Relaxed structures: Nb5CrCN5

In Nb5CrCN5, one Nb atom in 10 (site 5 of 5) was replaced by Sb or Bi. All runs used one cell of 24 atoms, in which the atoms and the lattice relaxed.

Sb substituting for Nb (site 5 of 5) in Nb5CrCN5 (Pm), 1 in 10, spin-polarized, not the ground state, relaxed in r2SCAN:
24
Lattice="4.4313 -4.4247 -0.0024 -4.4313 -4.4247 -0.0024 0 2.209 -6.7" pbc="T T T"
N 0 -6.621 -6.621
N -2.217 -4.425 -6.639
N 2.217 -4.425 -6.639
N 0 -2.223 -6.591
Sb 0 -0.026 -6.598
Cr 0 -6.581 -4.542
N 0 -4.416 -4.491
N -2.204 -2.215 -4.473
N 2.204 -2.215 -4.473
Cr 0 -2.25 -4.434
N 0 -0.027 -4.415
Nb -2.124 -4.424 -4.323
Nb 2.124 -4.424 -4.323
N 0 -6.644 -2.494
N 0 -2.216 -2.343
Nb 0 -4.509 -2.2
C -2.211 -4.427 -2.221
C 2.211 -4.427 -2.221
Nb -2.296 -2.217 -2.239
Nb 2.296 -2.217 -2.239
Nb 0 0.073 -2.22
Nb 0 -6.619 -0.201
Nb -2.226 -4.424 -0.111
Nb 2.226 -4.424 -0.111

Sb substituting for Nb (site 5 of 5) in Nb5CrCN5 (Pm), 1 in 10, spin-polarized, not the ground state, relaxed in PBEsol:
24
Lattice="4.4003 -4.4141 0.0192 -4.4003 -4.4141 0.0192 0 2.2363 -6.6016" pbc="T T T"
N -2.199 -4.365 -6.539
N 2.199 -4.365 -6.539
N 0 -2.216 -6.532
Sb 0 -0.006 -6.487
N 0 -6.612 -6.435
Cr 0 -6.317 -4.39
N 0 -4.309 -4.446
N -2.207 -2.2 -4.392
N 2.207 -2.2 -4.392
Nb -2.119 -4.411 -4.269
Nb 2.119 -4.411 -4.269
Cr 0 -2.23 -4.345
N 0 -0.115 -4.328
N 0 -6.648 -2.388
N 0 -2.21 -2.279
Nb 0 -4.465 -2.222
C -2.198 -4.414 -2.153
C 2.198 -4.414 -2.153
Nb -2.277 -2.209 -2.215
Nb 2.277 -2.209 -2.215
Nb 0 0.067 -2.166
Nb 0 -6.64 -0.101
Nb -2.241 -4.398 -0.032
Nb 2.241 -4.398 -0.032

Bi substituting for Nb (site 5 of 5) in Nb5CrCN5 (Pm), 1 in 10, spin-polarized, not the ground state, relaxed in r2SCAN:
24
Lattice="4.4424 -4.4387 -0.0045 -4.4424 -4.4387 -0.0045 0 2.2126 -6.7635" pbc="T T T"
N -2.108 -4.443 -6.656
N 2.108 -4.443 -6.656
N 0 -6.535 -6.628
N 0 -2.345 -6.617
Cr 0 -6.615 -4.575
N 0 -4.44 -4.5
Cr 0 -2.259 -4.501
N -2.22 -2.225 -4.496
N 2.22 -2.225 -4.496
Nb -2.153 -4.44 -4.351
Nb 2.153 -4.44 -4.351
N 0 -0.005 -4.397
N 0 -6.665 -2.507
N 0 -2.227 -2.465
Nb -2.304 -2.227 -2.278
Nb 2.304 -2.227 -2.278
Nb 0 0.063 -2.273
Nb 0 -4.521 -2.248
C -2.218 -4.444 -2.24
C 2.218 -4.444 -2.24
Nb 0 -6.644 -0.237
Nb -2.226 -4.438 -0.138
Nb 2.226 -4.438 -0.138
Bi 0 -2.228 -0.013

Bi substituting for Nb (site 5 of 5) in Nb5CrCN5 (Pm), 1 in 10, spin-polarized, not the ground state, relaxed in PBEsol:
24
Lattice="4.4118 -4.4339 0.0127 -4.4118 -4.4339 0.0127 0 2.2363 -6.6527" pbc="T T T"
N -2.101 -4.45 -6.557
N 2.101 -4.45 -6.557
Bi 0 0.106 -6.628
N 0 -6.451 -6.462
N 0 -2.252 -6.548
N 0 -4.336 -4.464
Cr 0 -6.346 -4.436
N -2.231 -2.229 -4.422
Cr 0 -2.222 -4.408
N 2.231 -2.229 -4.422
Nb -2.151 -4.467 -4.287
Nb 2.151 -4.467 -4.287
N 0 -0.113 -4.305
N 0 -6.683 -2.426
N 0 -2.254 -2.412
C -2.205 -4.46 -2.168
Nb 0 -4.493 -2.233
C 2.205 -4.46 -2.168
Nb -2.291 -2.251 -2.237
Nb 2.291 -2.251 -2.237
Nb 0 0.06 -2.21
Nb 0 -6.603 -0.177
Nb -2.161 -4.453 -0.052
Nb 2.161 -4.453 -0.052
